Relaxed structures: SrScPt2Ga2

In SrScPt2Ga2, every Sr atom was replaced by Mg, Ca or La. Each began in the structure of SrScPt2Ga2, and the atoms and the lattice relaxed within its symmetry.

SrScPt2Ga2 (P-3m1), relaxed in optB88-vdW (VASP):
{"group": "P-3m1", "cell": {"a": 4.422, "c": 7.366}, "sites": [["Ga", "2d", "1/3", "2/3", 0.6987], ["Pt", "2d", "1/3", "2/3", 0.3087], ["Sc", "1b", 0, 0, 0.5], ["Sr", "1a", 0, 0, 0]]}

SrScPt2Ga2 (P-3m1), relaxed in SCAN+rVV10 (VASP):
{"group": "P-3m1", "cell": {"a": 4.346, "c": 7.366}, "sites": [["Ga", "2d", "1/3", "2/3", 0.6951], ["Pt", "2d", "1/3", "2/3", 0.3111], ["Sc", "1b", 0, 0, 0.5], ["Sr", "1a", 0, 0, 0]]}

MgScPt2Ga2 (P-3m1), unstable to distortion according to a learned potential, relaxed in SCAN+rVV10 (VASP):
{"group": "P-3m1", "cell": {"a": 4.306, "c": 6.061}, "sites": [["Ga", "2d", "1/3", "2/3", 0.766], ["Mg", "1a", 0, 0, 0], ["Pt", "2d", "1/3", "2/3", 0.2439], ["Sc", "1b", 0, 0, 0.5]]}

CaScPt2Ga2 (P-3m1), relaxed in SCAN+rVV10 (VASP):
{"group": "P-3m1", "cell": {"a": 4.317, "c": 7.001}, "sites": [["Ca", "1a", 0, 0, 0], ["Ga", "2d", "1/3", "2/3", 0.7093], ["Pt", "2d", "1/3", "2/3", 0.2981], ["Sc", "1b", 0, 0, 0.5]]}

LaScPt2Ga2 (P-3m1), relaxed in PBEsol (our DFT code):
{"group": "P-3m1", "cell": {"a": 4.409, "c": 6.907}, "sites": [["Ga", "2d", "1/3", "2/3", 0.6993], ["La", "1a", 0, 0, 0], ["Pt", "2d", "1/3", "2/3", 0.2965], ["Sc", "1b", 0, 0, 0.5]]}

LaScPt2Ga2 (P-3m1), relaxed in optB88-vdW (VASP):
{"group": "P-3m1", "cell": {"a": 4.454, "c": 7.008}, "sites": [["Ga", "2d", "1/3", "2/3", 0.7012], ["La", "1a", 0, 0, 0], ["Pt", "2d", "1/3", "2/3", 0.2954], ["Sc", "1b", 0, 0, 0.5]]}

LaScPt2Ga2 (P-3m1), relaxed in SCAN+rVV10 (VASP):
{"group": "P-3m1", "cell": {"a": 4.376, "c": 7.021}, "sites": [["Ga", "2d", "1/3", "2/3", 0.6956], ["La", "1a", 0, 0, 0], ["Pt", "2d", "1/3", "2/3", 0.2981], ["Sc", "1b", 0, 0, 0.5]]}

CaScPt2Ga2 (P-3m1), held on the lattice of SrScPt2Ga2, relaxed in r2SCAN (our DFT code):
{"group": "P-3m1", "cell": {"a": 4.394, "c": 7.413}, "sites": [["Ca", "1a", 0, 0, 0], ["Ga", "2d", "1/3", "2/3", 0.7039], ["Pt", "2d", "1/3", "2/3", 0.3044], ["Sc", "1b", 0, 0, 0.5]]}

CaScPt2Ga2 (P-3m1), held on the lattice of SrScPt2Ga2, relaxed in PBEsol (our DFT code):
{"group": "P-3m1", "cell": {"a": 4.38, "c": 7.285}, "sites": [["Ca", "1a", 0, 0, 0], ["Ga", "2d", "1/3", "2/3", 0.7032], ["Pt", "2d", "1/3", "2/3", 0.305], ["Sc", "1b", 0, 0, 0.5]]}

CaScPt2Ga2 (P-3m1), held on the lattice of SrScPt2Ga2, relaxed in SCAN+rVV10 (VASP):
{"group": "P-3m1", "cell": {"a": 4.346, "c": 7.365}, "sites": [["Ca", "1a", 0, 0, 0], ["Ga", "2d", "1/3", "2/3", 0.7032], ["Pt", "2d", "1/3", "2/3", 0.304], ["Sc", "1b", 0, 0, 0.5]]}
